Cubic HfMnPtRh from first principles

HfMnPtRh was built from HfMnIrRh (F-43m) by replacing Ir by Ru, then replacing Ru by Pt.

Method
r2SCAN: meta-GGA DFT (our DFT code), gave the structure
HSE06: hybrid DFT (our DFT code), relaxed for itself
PBEsol: plane-wave DFT (our DFT code), relaxed for itself
PET-OMat-S: machine-learned potential, relaxed for itself

Computing times, on virtual CPUs of a shared AMD EPYC server
Method | k-points | One run
r2SCAN (our DFT code) | 10×10×10 | 69 s on 1 CPU
PBEsol (our DFT code) | 10×10×10 | 45 s on 1 CPU
SCAN (VASP) | 10×10×10 | not given
OFR2 (VASP) | 10×10×10 | not given
HSE06 (our DFT code) | 8×8×8 | 67 s on 8 CPUs
RPA@PBEsol (VASP) | n/a | not given
PET-OMat-S | n/a | under 1 s on 1 CPU
PBEsol+DMFT (w2dynamics) | 16×16×16 | not given
One run is the wall time to compute the 4-atom cell from scratch, at fixed geometry with those k-points, plus any analysis of its bands, orbitals and charges, which differs between methods. The RPA's time for a cell covers about twenty starts of its program, on the primitive cell and several k-meshes, which count as one run. DMFT's k-points and times are for primitive cells, which can have fewer atoms, and one run covers its bands and all the iterations of its loop.

A machine-learned potential finds that this structure, once disturbed, distorts and gains at least 40 meV per atom. r2SCAN tends to overstate a metal's moments. The formation energy's elemental references include antiferromagnetic fcc Mn. The Fermi velocity is from interpolated bands, which at times puts it 10 to 20% too low. HSE06 tends to make a metal's bands too wide and its moments too large, so a GGA is often nearer to measurement. The density of states is a broadened average over interpolated bands, and can be 20% or more from the value at the Fermi level itself. Bulk HfMnPtRh was computed with parallel spins. At its relaxed geometry under PBEsol, the lower of two antiparallel starts ends within 15 meV per magnetic atom, so the true order is left open.

Properties
Property | r2SCAN | HSE06 | PBEsol | PET-OMat-S
Formation energy (eV/atom) | −0.852 | −0.981 | −0.588 | −0.677
Spin moment per atom (μB) | 1.26 | 1.37 | 1.09 | n/a
Volume per atom (Å³) | 16.23 | 16.38 | 15.73 | 16.33
Density of states at E_F (states/eV per atom) | 0.63 | 0.43 | 0.79 | n/a
Highest phonon at Γ (cm⁻¹) | 196 | 205 | 193 | 180
Mean Fermi velocity (10⁵ m/s) | 5.3 | n/a | 4.5 | n/a

It has no band gap in r2SCAN. It has none in HSE06 either. Dynamical mean-field theory (PBEsol+DMFT in w2dynamics; U = 6 eV and J = 0.76 eV on Mn d; U = 4.5 eV and J = 0.67 eV on Rh d) describes the paramagnet at 600 K. Such results depend on U and J. The paramagnet is a metal whose carriers scatter strongly off the large moments of Mn, so no mass enhancement is given. It has unscreened d moments of up to 3.9 μB.

Stability
At 0 K, r2SCAN finds no imaginary vibration at the zone centre, though PBEsol finds it unstable against strain. The RPA's numerical error is about 5 meV per atom in a crystal with a clear gap and 15 in one without (40 in a magnetic metal), or at times three times that, so it doesn't resolve smaller differences. Its formation energies count from magnetic elements whose own energies can be 0.1 to 0.2 eV per atom off. In RPA@PBEsol (VASP), at the r2SCAN geometry and so with some strain energy, this crystal's formation energy from the elements is −0.752 eV/atom.

Structure
The crystal is cubic (F-43m). Its primitive cell in extended XYZ format, in Å:
4
Lattice="0 3.1897 3.1897 3.1897 0 3.1897 3.1897 3.1897 0" pbc="T T T"
Mn 3.19 3.19 3.19
Rh 4.785 4.785 4.785
Hf 0 0 0
Pt 1.595 1.595 1.595